Crystal record: Na2TaNbO6 (Imm2)

This crystal was modelled from K2TaNbO6 (Imm2; itself made from KNbO3 by substitution) by replacing K by Na.

Structure relaxed by HSE06 in our DFT code. Also run on that structure: MS0 (VASP). Relaxed separately: r2SCAN (our DFT code) and the machine-learned potential MACE-MPA-0.

Computing times, on virtual CPUs of a shared AMD EPYC server
Method | k-points | One run
HSE06 (our DFT code) | 6×6×6 | 70 s on 4 CPUs
HSE06 (VASP) | 3×3×3 | not given
r2SCAN (our DFT code) | 6×6×6 | 42 s on 1 CPU
MS0 (VASP) | 6×6×6 | not given
mBJ (VASP) | 6×6×6 | not given
HISS (our DFT code) | 4×4×4 | 82 s on 1 CPU
MACE-MPA-0 | n/a | under 1 s on 1 CPU
One run is the wall time to compute the 10-atom cell from scratch, at fixed geometry with those k-points, plus any analysis of its bands, orbitals and charges, which differs between methods. Semilocal runs correct the energies, forces and stresses of HSE06 (VASP) for a coarse k-mesh, and a single run's time leaves them out.

A machine-learned potential finds that this structure, once disturbed, distorts and gains at least 16 meV per atom. MS0 is the first meta-GGA “made simple”. MS0 typically makes a semiconductor's gap 0.6 eV too narrow.

Orthorhombic, Imm2 (No. 44), with a = 5.579 Å, b = 7.833 Å, c = 5.625 Å
O 4c (0.253, 0, 0.214), 4d (0, 0.250, 0.959), 4c (0.248, 0, 0.714)
Na 4d (0, 0.251, 0.514)
Nb 2b (1/2, 0, 0.493)
Ta 2a (0, 0, 0.992)

Ta has 6 O at 1.89 to 2.09 Å; Nb has 6 O at 1.88 to 2.09 Å.

Property | HSE06 | r2SCAN | MACE-MPA-0 | MS0
Band gap (eV) | 3.67 | 2.67 | n/a | 2.61
Formation energy (eV/atom) | −2.643 | −2.794 | −2.683 | n/a
Volume per atom (Å³) | 12.29 | 12.37 | 12.88 | n/a
Harmonic-mean electron mass (m_e) | n/a | 0.489 | n/a | 0.477
Highest TO phonon at Γ (cm⁻¹) | n/a | n/a | 927 | n/a

In HSE06 the gap is direct; the valence edge is mainly O p; the conduction edge is mainly Nb d and Ta d.

At 0 K, PBEsol in our DFT code finds it unstable, with imaginary vibration at the zone centre (down to 116i cm⁻¹).